Relaxed structures: Hf2TiSe3Te3

In Hf2TiSe3Te3, every Ti atom was replaced by Zr or Sn. Each began in the structure of Hf2TiSe3Te3, and the atoms and the lattice relaxed within its symmetry.

Hf2TiSe3Te3 (P3m1), relaxed in rev-vdW-DF2 (VASP):
{"group": "P3m1", "cell": {"a": 3.758, "c": 19.352}, "sites": [["Hf", "1a", 0, 0, 0.3346], ["Hf", "1a", 0, 0, 0.9937], ["Se", "1b", "1/3", "2/3", 0.416], ["Se", "1c", "2/3", "1/3", 0.2532], ["Se", "1c", "2/3", "1/3", 0.9146], ["Te", "1b", "1/3", "2/3", 0.0918], ["Te", "1b", "1/3", "2/3", 0.7546], ["Te", "1c", "2/3", "1/3", 0.5762], ["Ti", "1a", 0, 0, 0.6653]]}

Hf2ZrSe3Te3 (P3m1), relaxed in r2SCAN+D3(BJ) (VASP):
{"group": "P3m1", "cell": {"a": 3.844, "c": 19.58}, "sites": [["Hf", "1a", 0, 0, 0.3319], ["Hf", "1a", 0, 0, 0.9963], ["Se", "1b", "1/3", "2/3", 0.4091], ["Se", "1c", "2/3", "1/3", 0.2548], ["Se", "1c", "2/3", "1/3", 0.9214], ["Te", "1b", "1/3", "2/3", 0.0898], ["Te", "1b", "1/3", "2/3", 0.7594], ["Te", "1c", "2/3", "1/3", 0.5716], ["Zr", "1a", 0, 0, 0.6655]]}

Hf2ZrSe3Te3 (P3m1), relaxed in rev-vdW-DF2 (VASP):
{"group": "P3m1", "cell": {"a": 3.82, "c": 19.471}, "sites": [["Hf", "1a", 0, 0, 0.3321], ["Hf", "1a", 0, 0, 0.9963], ["Se", "1b", "1/3", "2/3", 0.4116], ["Se", "1c", "2/3", "1/3", 0.2526], ["Se", "1c", "2/3", "1/3", 0.9192], ["Te", "1b", "1/3", "2/3", 0.0921], ["Te", "1b", "1/3", "2/3", 0.7611], ["Te", "1c", "2/3", "1/3", 0.5697], ["Zr", "1a", 0, 0, 0.6653]]}

Hf2SnSe3Te3 (P3m1), relaxed in rev-vdW-DF2 (VASP):
{"group": "P3m1", "cell": {"a": 3.876, "c": 19.626}, "sites": [["Hf", "1a", 0, 0, 0.3294], ["Hf", "1a", 0, 0, 0.9988], ["Se", "1b", "1/3", "2/3", 0.4071], ["Se", "1c", "2/3", "1/3", 0.252], ["Se", "1c", "2/3", "1/3", 0.9236], ["Sn", "1a", 0, 0, 0.6655], ["Te", "1b", "1/3", "2/3", 0.0926], ["Te", "1b", "1/3", "2/3", 0.7615], ["Te", "1c", "2/3", "1/3", 0.5696]]}

Hf2ZrSe3Te3 (P3m1), held on the lattice of Hf2TiSe3Te3, relaxed in r2SCAN+D3(BJ) (VASP):
{"group": "P3m1", "cell": {"a": 3.783, "c": 19.444}, "sites": [["Hf", "1a", 0, 0, 0.332], ["Hf", "1a", 0, 0, 0.9964], ["Se", "1b", "1/3", "2/3", 0.4109], ["Se", "1c", "2/3", "1/3", 0.253], ["Se", "1c", "2/3", "1/3", 0.9197], ["Te", "1b", "1/3", "2/3", 0.0917], ["Te", "1b", "1/3", "2/3", 0.7611], ["Te", "1c", "2/3", "1/3", 0.5698], ["Zr", "1a", 0, 0, 0.6654]]}

Hf2ZrSe3Te3 (P3m1), held on the lattice of Hf2TiSe3Te3, relaxed in rev-vdW-DF2 (VASP):
{"group": "P3m1", "cell": {"a": 3.758, "c": 19.349}, "sites": [["Hf", "1a", 0, 0, 0.332], ["Hf", "1a", 0, 0, 0.9965], ["Se", "1b", "1/3", "2/3", 0.4133], ["Se", "1c", "2/3", "1/3", 0.2508], ["Se", "1c", "2/3", "1/3", 0.9174], ["Te", "1b", "1/3", "2/3", 0.0941], ["Te", "1b", "1/3", "2/3", 0.7629], ["Te", "1c", "2/3", "1/3", 0.5677], ["Zr", "1a", 0, 0, 0.6652]]}
